Crystal record: TmNdV4Fe13 (R3m)

The starting structure is that of Nd2Fe4Co13 (R3m), with the Nd on one of its sites replaced by Tm, Fe replaced by V, and Co replaced by Fe.

VASP relaxed the atoms and the lattice in PBE, with PBE PAW potentials (V_pv, Fe_pv, Nd_3, Tm_3), a 520 eV cutoff, Gaussian smearing of 0.1 eV and 4×4×4 k-points along the computed cell's own vectors. The spins are collinear and spin–orbit coupling is left out, so no moment has an orbital part. An atom's moment is the part within a sphere round it, so the atoms' moments needn't add up to the cell's. In a test, such moments on V to Ni lay typically 0.2 to 0.4 μB from measured ordered moments.

Computing times, on virtual CPUs of a shared server
Method | k-points | Work | Runs | Total CPU time
PBE (VASP) | 4×4×4 | 1 cell of 19 atoms, relaxed | 4 | 2 h
A total includes any relaxation, mostly from another method's geometry, and further runs for band edges, spin states, other properties or references, whose cells and meshes can differ.

The 4f electrons of Nd are frozen in the core, as in Nd³⁺, so no computed moment includes theirs. By Hund's rules the free ion has 3.27 μB, from spin and orbit together, and a crystal's field can lower that. The 4f electrons of Tm are frozen in the core, as in Tm³⁺, so no computed moment includes theirs. By Hund's rules the free ion has 7 μB, from spin and orbit together, and a crystal's field can lower that. The PBE formation energy is against the pure elements, each relaxed by the same method, and has no fitted corrections. In a test on known compounds, such values lay typically 0.05 eV per atom from measured enthalpies, and over 0.18 in one case of ten. It doesn't show whether the crystal is stable against other compounds.

Property | Method and value
Net spin moment of the 19-atom cell, without the 4f electrons of Nd and Tm | PBE gives 18.68 μB
Formation energy | PBE gives −0.027 eV/atom
Volume | PBE gives 13.64 Å³ per atom

In PBE the state given has antiparallel spins that don't cancel, and no gap or one of under 0.1 eV. Its spins started with sizes of 2.5 μB on V and 3 μB on Fe. The crystal was relaxed from a start with parallel spins. No other order was tried, so the true one is left open. The relaxation kept the symmetry of the atoms and their starting spins. Any distortions of under 0.02 Å were then averaged out.

The crystal is trigonal, R3m (No. 160, hexagonal axes), with a = 8.460 Å, c = 12.544 Å. These and the sites are of the conventional cell, and the computed one has 19 atoms.

Element | Site | Position | Spin moment in PBE, without the 4f electrons of Nd and Tm (μB)
V | 9b | 0.3235, 0.1618, 0.1648 | −1.02
V | 3a | 0, 0, 0.9173 | −1.12
Fe | 18c | 0.3671, 0.0370, 0.3330 | 1.95
Fe | 9b | 0.5038, 0.0075, 0.1590 | 1.76
Fe | 9b | 0.1671, 0.3341, 0.1738 | 1.93
Fe | 3a | 0, 0, 0.0933 | 1.61
Nd | 3a | 0, 0, 0.6522 | −0.17
Tm | 3a | 0, 0, 0.3466 | −0.35